Relaxed structures: HfZr3

One point defect at a time was put into HfZr3: Zr vacancy (site 3 of 3); Zr-on-Hf antisite. The perfect cell has 32 atoms. Its lattice was held, and the atoms relaxed.

HfZr3 (Pmm2), relaxed in r2SCAN:
{"group": "Pmm2", "cell": {"a": 3.232, "b": 5.127, "c": 5.603}, "sites": [["Hf", "1a", 0, 0, 0.9986], ["Zr", "1b", 0, 0.5, 0.6676], ["Zr", "1c", 0.5, 0, 0.4983], ["Zr", "1d", 0.5, 0.5, 0.1644]]}

A neutral Zr vacancy (site 3 of 3) in HfZr3 (Pmm2), 32-atom cell, relaxed in r2SCAN:
{"group": "Imm2", "cell": {"a": 10.254, "b": 12.929, "c": 11.207}, "sites": [["Hf", "8e", 0.2484, 0.3763, 0.7488], ["Hf", "8e", 0.2497, 0.3746, 0.2525], ["Zr", "2a", 0, 0, 0.1681], ["Zr", "2a", 0, 0, 0.667], ["Zr", "2b", 0, 0.5, 0.1681], ["Zr", "4c", 0.2488, 0.5, 0.5016], ["Zr", "4c", 0.249, 0, 0.4997], ["Zr", "4d", 0, 0.124, 0.917], ["Zr", "4d", 0, 0.1264, 0.4138], ["Zr", "4d", 0, 0.2489, 0.1704], ["Zr", "4d", 0, 0.2502, 0.6647], ["Zr", "4d", 0, 0.3744, 0.4212], ["Zr", "4d", 0, 0.379, 0.9149], ["Zr", "8e", 0.2475, 0.2509, 0.0002]]}

A neutral Zr vacancy (site 3 of 3) in HfZr3 (Pmm2), 32-atom cell, relaxed in PBEsol:
{"group": "Imm2", "cell": {"a": 10.168, "b": 12.724, "c": 11.009}, "sites": [["Hf", "8e", 0.2481, 0.3764, 0.7484], ["Hf", "8e", 0.2499, 0.3743, 0.2525], ["Zr", "2a", 0, 0, 0.1684], ["Zr", "2a", 0, 0, 0.6664], ["Zr", "2b", 0, 0.5, 0.1681], ["Zr", "4c", 0.2487, 0.5, 0.5016], ["Zr", "4c", 0.2498, 0, 0.4995], ["Zr", "4d", 0, 0.1239, 0.9177], ["Zr", "4d", 0, 0.1265, 0.4141], ["Zr", "4d", 0, 0.249, 0.1705], ["Zr", "4d", 0, 0.2509, 0.6652], ["Zr", "4d", 0, 0.3752, 0.4221], ["Zr", "4d", 0, 0.3787, 0.9141], ["Zr", "8e", 0.2479, 0.251, 0]]}

A neutral Zr-on-Hf antisite in HfZr3 (Pmm2), 32-atom cell, relaxed in r2SCAN:
{"group": "Imm2", "cell": {"a": 10.254, "b": 12.929, "c": 11.207}, "sites": [["Hf", "2a", 0, 0, 0.5009], ["Hf", "2b", 0, 0.5, 0.0007], ["Hf", "2b", 0, 0.5, 0.5005], ["Hf", "4d", 0, 0.2499, 0.5007], ["Hf", "4d", 0, 0.2506, 0.0004], ["Zr", "2a", 0, 0, 0.0006], ["Zr", "4c", 0.2492, 0.5, 0.667], ["Zr", "4c", 0.25, 0.5, 0.1666], ["Zr", "4d", 0, 0.1251, 0.2518], ["Zr", "4d", 0, 0.1255, 0.75], ["Zr", "4d", 0, 0.3749, 0.2504], ["Zr", "4d", 0, 0.375, 0.7509], ["Zr", "8e", 0.2491, 0.3744, 0.4173], ["Zr", "8e", 0.2498, 0.2495, 0.166], ["Zr", "8e", 0.25, 0.1249, 0.4182]]}

A neutral Zr-on-Hf antisite in HfZr3 (Pmm2), 32-atom cell, relaxed in PBEsol:
{"group": "Imm2", "cell": {"a": 10.168, "b": 12.724, "c": 11.009}, "sites": [["Hf", "2a", 0, 0, 0.5008], ["Hf", "2b", 0, 0.5, 0.0007], ["Hf", "2b", 0, 0.5, 0.5004], ["Hf", "4d", 0, 0.2499, 0.5005], ["Hf", "4d", 0, 0.2505, 0.0002], ["Zr", "2a", 0, 0, 0.0004], ["Zr", "4c", 0.2492, 0.5, 0.6671], ["Zr", "4c", 0.25, 0.5, 0.1669], ["Zr", "4d", 0, 0.125, 0.2515], ["Zr", "4d", 0, 0.1255, 0.75], ["Zr", "4d", 0, 0.3749, 0.2504], ["Zr", "4d", 0, 0.375, 0.7509], ["Zr", "8e", 0.2492, 0.3745, 0.4174], ["Zr", "8e", 0.2498, 0.2496, 0.1663], ["Zr", "8e", 0.25, 0.1249, 0.4182]]}
